Relaxed structures: Ta2W

In Ta2W, one W atom in 12 was replaced by Nb or Mo. All runs used one cell of 36 atoms, in which the atoms and the lattice relaxed.

Ta2W (C2/m), relaxed in r2SCAN:
{"group": "C2/m", "cell": {"a": 10.344, "b": 3.234, "c": 6.544, "beta": 109.1}, "sites": [["Ta", "4i", 0.0018, 0, 0.242], ["Ta", "4i", 0.1692, 0.5, 0.5897], ["W", "4i", 0.1704, 0.5, 0.0813]]}

Ta2W (C2/m), relaxed in HSE06:
{"group": "C2/m", "cell": {"a": 10.354, "b": 3.225, "c": 6.553, "beta": 109.0}, "sites": [["Ta", "4i", 0.0024, 0, 0.2412], ["Ta", "4i", 0.1693, 0.5, 0.5903], ["W", "4i", 0.1712, 0.5, 0.081]]}

Ta2W (C2/m), relaxed in HSE12s:
{"group": "C2/m", "cell": {"a": 10.349, "b": 3.226, "c": 6.554, "beta": 109.08}, "sites": [["Ta", "4i", 0.0024, 0, 0.2406], ["Ta", "4i", 0.1694, 0.5, 0.5907], ["W", "4i", 0.1713, 0.5, 0.0808]]}

Nb substituting for W in Ta2W (C2/m), 1 in 12, relaxed in r2SCAN:
36
Lattice="3.04 4.8563 6.1924 3.04 -4.8563 6.1924 10.3512 0 -0.0033" pbc="T T T"
W 6.769 0 0.501
Ta 9.858 0 1.494
Ta 7.725 -1.617 2.54
Ta 2.549 0 2.539
Ta 7.725 1.617 2.54
Ta 10.833 -1.635 3.632
Ta 10.833 1.635 3.632
Ta 5.673 0 3.653
Ta 8.712 -3.238 4.691
Ta 3.55 -1.632 4.69
Ta 8.71 0 4.693
Ta 3.55 1.632 4.69
Ta 8.712 3.238 4.691
W 11.799 -3.244 5.686
W 6.624 -1.62 5.687
Nb 11.785 0 5.689
W 6.624 1.62 5.687
W 11.799 3.244 5.686
W 4.634 -3.238 6.693
W 9.787 -1.634 6.703
W 4.635 0 6.697
W 9.787 1.634 6.703
W 4.634 3.238 6.693
Ta 7.722 -3.237 7.691
Ta 12.902 -1.631 7.699
Ta 7.713 0 7.691
Ta 12.902 1.631 7.699
Ta 7.722 3.237 7.691
Ta 5.592 -1.619 8.734
Ta 10.762 0 8.729
Ta 5.592 1.619 8.734
Ta 8.707 -1.617 9.844
Ta 13.882 0 9.838
Ta 8.707 1.617 9.844
Ta 6.58 0 10.885
W 9.668 0 11.88

Nb substituting for W in Ta2W (C2/m), 1 in 12, relaxed in PBEsol:
36
Lattice="3.0081 4.8391 6.144 3.0081 -4.8391 6.144 10.2574 0 -0.0106" pbc="T T T"
W 6.7 0 0.494
Ta 9.762 0 1.481
Ta 7.655 -1.612 2.52
Ta 2.528 0 2.521
Ta 7.655 1.612 2.52
Ta 10.733 -1.626 3.596
Ta 5.617 0 3.616
Ta 10.733 1.626 3.596
Ta 8.635 -3.227 4.646
Ta 3.519 -1.625 4.647
Ta 8.632 0 4.646
Ta 3.519 1.625 4.647
Ta 8.635 3.227 4.646
W 11.694 -3.234 5.634
W 6.567 -1.614 5.64
Nb 11.686 0 5.636
W 6.567 1.614 5.64
W 11.694 3.234 5.634
W 4.581 -3.226 6.64
W 9.69 -1.626 6.645
W 4.584 0 6.644
W 9.69 1.626 6.645
W 4.581 3.226 6.64
Ta 7.641 -3.226 7.633
Ta 12.774 -1.624 7.635
Ta 7.634 0 7.633
Ta 12.774 1.624 7.635
Ta 7.641 3.226 7.633
Ta 5.536 -1.613 8.67
Ta 10.658 0 8.663
Ta 5.536 1.613 8.67
Ta 8.619 -1.612 9.759
Ta 13.747 0 9.751
Ta 8.619 1.612 9.759
Ta 6.518 0 10.794
W 9.577 0 11.784

Nb substituting for W in Ta2W (C2/m), 1 in 12, relaxed in HSE06:
36
Lattice="3.0457 4.846 6.2056 3.0457 -4.846 6.2056 10.3609 0 0.0014" pbc="T T T"
W 6.786 0 0.501
Ta 9.877 0 1.496
Ta 7.733 -1.614 2.544
Ta 2.551 0 2.542
Ta 7.733 1.614 2.544
Ta 10.845 -1.633 3.647
Ta 10.845 1.633 3.647
Ta 5.68 0 3.669
Ta 8.716 -3.23 4.707
Ta 3.545 -1.628 4.708
Ta 8.716 0 4.711
Ta 3.545 1.628 4.708
Ta 8.716 3.23 4.707
W 11.805 -3.235 5.704
W 6.624 -1.617 5.703
Nb 11.781 0 5.712
W 6.624 1.617 5.703
W 11.805 3.235 5.704
W 4.65 -3.23 6.706
W 9.807 -1.63 6.718
W 4.647 0 6.713
W 9.807 1.63 6.718
W 4.65 3.23 6.706
Ta 7.742 -3.23 7.703
Ta 12.926 -1.626 7.713
Ta 7.731 0 7.705
Ta 12.926 1.626 7.713
Ta 7.742 3.23 7.703
Ta 5.601 -1.617 8.75
Ta 10.776 0 8.741
Ta 5.601 1.617 8.75
Ta 8.722 -1.612 9.871
Ta 13.901 0 9.867
Ta 8.722 1.612 9.871
Ta 6.585 0 10.913
W 9.676 0 11.908

Nb substituting for W in Ta2W (C2/m), 1 in 12, relaxed in HSE12s:
36
Lattice="3.0409 4.8451 6.2043 3.0409 -4.8451 6.2043 10.3559 0 -0.0043" pbc="T T T"
W 6.784 0 0.496
Ta 9.873 0 1.487
Ta 7.728 -1.613 2.538
Ta 2.548 0 2.539
Ta 7.728 1.613 2.538
Ta 10.837 -1.633 3.643
Ta 10.837 1.633 3.643
Ta 5.676 0 3.668
Ta 8.707 -3.23 4.706
Ta 3.54 -1.628 4.71
Ta 8.708 0 4.71
Ta 3.54 1.628 4.71
Ta 8.707 3.23 4.706
W 11.794 -3.234 5.699
W 6.616 -1.616 5.701
Nb 11.77 0 5.708
W 6.616 1.616 5.701
W 11.794 3.234 5.699
W 4.646 -3.23 6.702
W 9.799 -1.63 6.712
W 4.643 0 6.709
W 9.799 1.63 6.712
W 4.646 3.23 6.702
Ta 7.736 -3.229 7.696
Ta 12.919 -1.626 7.703
Ta 7.725 0 7.698
Ta 12.919 1.626 7.703
Ta 7.736 3.229 7.696
Ta 5.594 -1.617 8.745
Ta 10.766 0 8.733
Ta 5.594 1.617 8.745
Ta 8.713 -1.612 9.869
Ta 13.89 0 9.862
Ta 8.713 1.612 9.869
Ta 6.574 0 10.913
W 9.663 0 11.905

Mo substituting for W in Ta2W (C2/m), 1 in 12, relaxed in r2SCAN:
36
Lattice="3.0301 4.8521 6.172 3.0301 -4.8521 6.172 10.347 0 -0.0177" pbc="T T T"
W 6.761 0 0.492
Ta 9.848 0 1.482
Ta 7.717 -1.619 2.519
Ta 2.547 0 2.519
Ta 7.717 1.619 2.519
Ta 10.837 -1.612 3.632
Ta 5.659 0 3.633
Ta 10.837 1.612 3.632
Ta 8.706 -3.233 4.669
Ta 3.528 -1.615 4.677
Ta 8.697 0 4.667
Ta 3.528 1.615 4.677
Ta 8.706 3.233 4.669
W 11.787 -3.24 5.655
W 6.615 -1.618 5.663
Mo 11.797 0 5.651
W 6.615 1.618 5.663
W 11.787 3.24 5.655
W 4.617 -3.233 6.671
W 9.795 -1.617 6.663
W 4.625 0 6.674
W 9.795 1.617 6.663
W 4.617 3.233 6.671
Ta 12.874 -1.614 7.645
Ta 12.874 1.614 7.645
Ta 7.704 -3.233 7.658
Ta 7.704 0 7.658
Ta 7.704 3.233 7.658
Ta 5.572 -1.619 8.704
Ta 10.743 0 8.701
Ta 5.572 1.619 8.704
Ta 8.688 -1.619 9.805
Ta 13.861 0 9.793
Ta 8.688 1.619 9.805
Ta 6.561 0 10.848
W 9.643 0 11.835

Mo substituting for W in Ta2W (C2/m), 1 in 12, relaxed in PBEsol:
36
Lattice="2.9975 4.8304 6.1265 2.9975 -4.8304 6.1265 10.259 0 -0.029" pbc="T T T"
W 6.698 0 0.481
Ta 9.757 0 1.465
Ta 7.651 -1.611 2.499
Ta 2.524 0 2.506
Ta 7.651 1.611 2.499
Ta 10.739 -1.606 3.589
Ta 5.605 0 3.597
Ta 10.739 1.606 3.589
Ta 8.632 -3.219 4.622
Ta 3.498 -1.607 4.637
Ta 8.625 0 4.621
Ta 3.498 1.607 4.637
Ta 8.632 3.219 4.622
W 11.687 -3.224 5.603
W 6.559 -1.611 5.617
Mo 11.696 0 5.599
W 6.559 1.611 5.617
W 11.687 3.224 5.603
W 4.564 -3.219 6.621
W 9.698 -1.609 6.606
W 4.571 0 6.623
W 9.698 1.609 6.606
W 4.564 3.219 6.621
Ta 7.625 -3.219 7.602
Ta 12.751 -1.607 7.583
Ta 7.625 0 7.602
Ta 12.751 1.607 7.583
Ta 7.625 3.219 7.602
Ta 5.517 -1.612 8.643
Ta 10.645 0 8.632
Ta 5.517 1.612 8.643
Ta 8.602 -1.612 9.724
Ta 13.731 0 9.706
Ta 8.602 1.612 9.724
Ta 6.498 0 10.762
W 9.556 0 11.743

Mo substituting for W in Ta2W (C2/m), 1 in 12, relaxed in HSE06:
36
Lattice="3.0354 4.8412 6.1851 3.0354 -4.8412 6.1851 10.3535 0 -0.0121" pbc="T T T"
W 6.771 0 0.496
Ta 9.862 0 1.487
Ta 7.722 -1.617 2.523
Ta 2.551 0 2.518
Ta 7.722 1.617 2.523
Ta 5.664 0 3.646
Ta 10.849 -1.605 3.653
Ta 10.849 1.605 3.653
Ta 8.706 -3.226 4.688
Ta 3.524 -1.609 4.693
Ta 8.696 0 4.684
Ta 3.524 1.609 4.693
Ta 8.706 3.226 4.688
W 11.79 -3.234 5.675
W 6.615 -1.615 5.679
Mo 11.803 0 5.668
W 6.615 1.615 5.679
W 11.79 3.234 5.675
W 4.631 -3.226 6.684
W 9.816 -1.612 6.678
W 4.642 0 6.686
W 9.816 1.612 6.678
W 4.631 3.226 6.684
Ta 7.72 -3.225 7.671
Ta 12.893 -1.608 7.658
Ta 7.722 0 7.67
Ta 12.893 1.608 7.658
Ta 7.72 3.225 7.671
Ta 5.58 -1.616 8.719
Ta 10.754 0 8.722
Ta 5.58 1.616 8.719
Ta 8.699 -1.616 9.831
Ta 13.875 0 9.822
Ta 8.699 1.616 9.831
Ta 6.564 0 10.877
W 9.647 0 11.865

Mo substituting for W in Ta2W (C2/m), 1 in 12, relaxed in HSE12s:
36
Lattice="3.0286 4.8415 6.1795 3.0286 -4.8415 6.1795 10.35 0 -0.0217" pbc="T T T"
W 6.77 0 0.488
Ta 9.859 0 1.474
Ta 7.717 -1.617 2.512
Ta 2.548 0 2.511
Ta 7.717 1.617 2.512
Ta 10.843 -1.604 3.645
Ta 5.659 0 3.642
Ta 10.843 1.604 3.645
Ta 8.697 -3.226 4.681
Ta 3.517 -1.609 4.691
Ta 8.686 0 4.677
Ta 3.517 1.609 4.691
Ta 8.697 3.226 4.681
W 11.779 -3.235 5.663
W 6.606 -1.615 5.671
Mo 11.793 0 5.656
W 6.606 1.615 5.671
W 11.779 3.235 5.663
W 4.624 -3.226 6.675
W 9.808 -1.612 6.664
W 4.636 0 6.677
W 9.808 1.612 6.664
W 4.624 3.226 6.675
Ta 12.882 -1.607 7.639
Ta 12.882 1.607 7.639
Ta 7.712 -3.226 7.657
Ta 7.714 0 7.656
Ta 7.712 3.226 7.657
Ta 5.569 -1.616 8.708
Ta 10.742 0 8.706
Ta 5.569 1.616 8.708
Ta 8.687 -1.617 9.821
Ta 13.861 0 9.807
Ta 8.687 1.617 9.821
Ta 6.55 0 10.87
W 9.631 0 11.852
